Relaxed structures: In2GaSb3

In In2GaSb3, one In atom in 8 (site 2 of 2) was replaced by Cd or Hf. All runs used one cell of 24 atoms, in which the atoms and the lattice relaxed.

Cd substituting for In (site 2 of 2) in In2GaSb3 (P3m1), 1 in 8, relaxed in r2SCAN (VASP):
{"group": "P3m1", "cell": {"a": 9.038, "c": 11.18}, "sites": [["Cd", "1a", 0, 0, 0.6667], ["Ga", "1c", "2/3", "1/3", 0.3357], ["Ga", "3d", 0.1676, 0.3351, 0.3344], ["In", "1b", "1/3", "2/3", 0.0042], ["In", "3d", 0.0044, 0.5022, 0.6604], ["In", "3d", 0.3313, 0.1656, 0.0078], ["Sb", "1a", 0, 0, 0.9149], ["Sb", "1b", "1/3", "2/3", 0.2578], ["Sb", "1c", "2/3", "1/3", 0.5735], ["Sb", "3d", 0.1639, 0.3279, 0.571], ["Sb", "3d", 0.334, 0.167, 0.2616], ["Sb", "3d", 0.5007, 0.0014, 0.9139]]}

Cd substituting for In (site 2 of 2) in In2GaSb3 (P3m1), 1 in 8, relaxed in PBEsol (VASP):
{"group": "P3m1", "cell": {"a": 8.991, "c": 11.119}, "sites": [["Cd", "1a", 0, 0, 0.6666], ["Ga", "1c", "2/3", "1/3", 0.3354], ["Ga", "3d", 0.1676, 0.3353, 0.3341], ["In", "1b", "1/3", "2/3", 0.0042], ["In", "3d", 0.0047, 0.5024, 0.6604], ["In", "3d", 0.3311, 0.1656, 0.008], ["Sb", "1a", 0, 0, 0.9141], ["Sb", "1b", "1/3", "2/3", 0.2579], ["Sb", "1c", "2/3", "1/3", 0.5738], ["Sb", "3d", 0.1634, 0.3267, 0.5713], ["Sb", "3d", 0.3339, 0.1669, 0.2618], ["Sb", "3d", 0.5008, 0.0015, 0.9139]]}

Hf substituting for In (site 2 of 2) in In2GaSb3 (P3m1), 1 in 8, relaxed in r2SCAN (VASP):
{"group": "P3m1", "cell": {"a": 9.076, "c": 11.17}, "sites": [["Ga", "1c", "2/3", "1/3", 0.3334], ["Ga", "3d", 0.1669, 0.3338, 0.3298], ["Hf", "1a", 0, 0, 0.6689], ["In", "1b", "1/3", "2/3", 0.007], ["In", "3d", 0.0008, 0.5004, 0.6611], ["In", "3d", 0.337, 0.1685, 0.0079], ["Sb", "1a", 0, 0, 0.92], ["Sb", "1b", "1/3", "2/3", 0.2609], ["Sb", "1c", "2/3", "1/3", 0.5716], ["Sb", "3d", 0.0009, 0.5005, 0.9152], ["Sb", "3d", 0.1625, 0.325, 0.5706], ["Sb", "3d", 0.3346, 0.1673, 0.2615]]}

Hf substituting for In (site 2 of 2) in In2GaSb3 (P3m1), 1 in 8, relaxed in PBEsol (VASP):
{"group": "P3m1", "cell": {"a": 9.02, "c": 11.125}, "sites": [["Ga", "1c", "2/3", "1/3", 0.3336], ["Ga", "3d", 0.1669, 0.3338, 0.3292], ["Hf", "1a", 0, 0, 0.6708], ["In", "1b", "1/3", "2/3", 0.007], ["In", "3d", 0.0013, 0.5007, 0.6611], ["In", "3d", 0.3375, 0.1687, 0.0082], ["Sb", "1a", 0, 0, 0.9213], ["Sb", "1b", "1/3", "2/3", 0.2606], ["Sb", "1c", "2/3", "1/3", 0.5719], ["Sb", "3d", 0.0011, 0.5005, 0.9148], ["Sb", "3d", 0.1618, 0.3236, 0.57], ["Sb", "3d", 0.3349, 0.1675, 0.2616]]}
